MgHfBi2 (R-3m)

The starting structure is that of ScBi (Fm-3m), with Sc replaced by equal parts of Mg and Hf in one ordered arrangement.

How was it computed?
VASP relaxed the cell in LDA, with PBE PAW potentials (Mg, Hf_pv, Bi_d), a 450 eV cutoff, Gaussian smearing of 0.1 eV. A copy was also relaxed with the machine-learned potential PET-OMAD-S and r2SCAN+rVV10 (VASP).

Computing times, on virtual CPUs of a shared server
Method | k-points | One run
LDA (VASP) | 12×12×12 | 4.1 min on 2 CPUs
r2SCAN+rVV10 (VASP) | 12×12×12 | 3.5 min on 8 CPUs
PET-OMAD-S | n/a | under 1 s on 1 CPU
One run is the wall time to compute the 4-atom cell from scratch, at fixed geometry with those k-points, plus any analysis of its bands, orbitals and charges, which differs between methods.

A machine-learned potential finds that this structure, once disturbed, distorts and gains at least 22 meV per atom. The density of states is a broadened average over interpolated bands, and can be 20% or more from the value at the Fermi level itself. The Fermi velocity is from interpolated bands, which at times puts it 10 to 20% too low.

What does the calculation predict?
Property | LDA | PET-OMAD-S | r2SCAN+rVV10
Formation energy (eV/atom) | −0.130 | −0.128 | −0.144
Volume per atom (Å³) | 25.91 | 26.57 | 27.10
Bulk modulus (GPa) | n/a | 57 | n/a
Density of states at E_F (states/eV per atom) | 0.38 | n/a | 0.28
Highest phonon at Γ (cm⁻¹) | n/a | 175 | n/a
Mean Fermi velocity (10⁵ m/s) | 5.4 | n/a | 5.6

It has no band gap in LDA, and the states at the Fermi level are mainly Hf d and Bi p.

What is known of its stability?
At 0 K, local-orbital PBE in the program SIESTA finds no imaginary vibration at the zone centre, though PET-OMAD-S finds a vibration that is very soft or unstable.

Where are the atoms?
The crystal is trigonal (R-3m). Its primitive cell in extended XYZ format, in Å:
4
Lattice="-2.0467 3.545 0 2.0467 3.545 0 -2.0467 -1.1817 -7.1406" pbc="T T T"
Mg -2.047 1.182 -3.57
Hf 0 0 0
Bi 0 2.363 -1.758
Bi -2.047 3.545 -5.383